Relaxed structures: BaAg2ZrTe4

A uniaxial stress strained BaAg2ZrTe4 along [100]. Positive strain is tensile. Indices refer to the conventional cell of the ordered crystal (Cmm2). The atoms and the rest of the lattice relaxed, so that the only stress is the imposed one.

BaAg2ZrTe4 (Cmm2), +1% uniaxial strain along [100], relaxed in PBE:
{"group": "Cmm2", "cell": {"a": 8.907, "b": 10.61, "c": 6.039}, "sites": [["Ag", "4c", 0.25, 0.25, 0.9592], ["Ba", "2b", 0, 0.5, 0.2172], ["Te", "4d", 0.2233, 0.5, 0.7243], ["Te", "4e", 0, 0.1889, 0.241], ["Zr", "2a", 0, 0, 0.9338]]}

BaAg2ZrTe4 (Cmm2), +2% uniaxial strain along [100], relaxed in PBE:
{"group": "Cmm2", "cell": {"a": 8.995, "b": 10.606, "c": 5.993}, "sites": [["Ag", "4c", 0.25, 0.25, 0.9608], ["Ba", "2b", 0, 0.5, 0.2171], ["Te", "4d", 0.2239, 0.5, 0.7243], ["Te", "4e", 0, 0.189, 0.2408], ["Zr", "2a", 0, 0, 0.9312]]}

BaAg2ZrTe4 (Cmm2), +3% uniaxial strain along [100], relaxed in PBE:
{"group": "Cmm2", "cell": {"a": 9.083, "b": 10.604, "c": 5.944}, "sites": [["Ag", "4c", 0.25, 0.25, 0.9623], ["Ba", "2b", 0, 0.5, 0.217], ["Te", "4d", 0.2246, 0.5, 0.7241], ["Te", "4e", 0, 0.189, 0.2408], ["Zr", "2a", 0, 0, 0.9285]]}

BaAg2ZrTe4 (Cmm2), +3% uniaxial strain along [100], other dimensions held, relaxed in PBE:
{"group": "Cmm2", "cell": {"a": 9.083, "b": 10.614, "c": 6.083}, "sites": [["Ag", "4c", 0.25, 0.25, 0.9619], ["Ba", "2b", 0, 0.5, 0.2192], ["Te", "4d", 0.2246, 0.5, 0.7289], ["Te", "4e", 0, 0.1892, 0.2347], ["Zr", "2a", 0, 0, 0.9298]]}
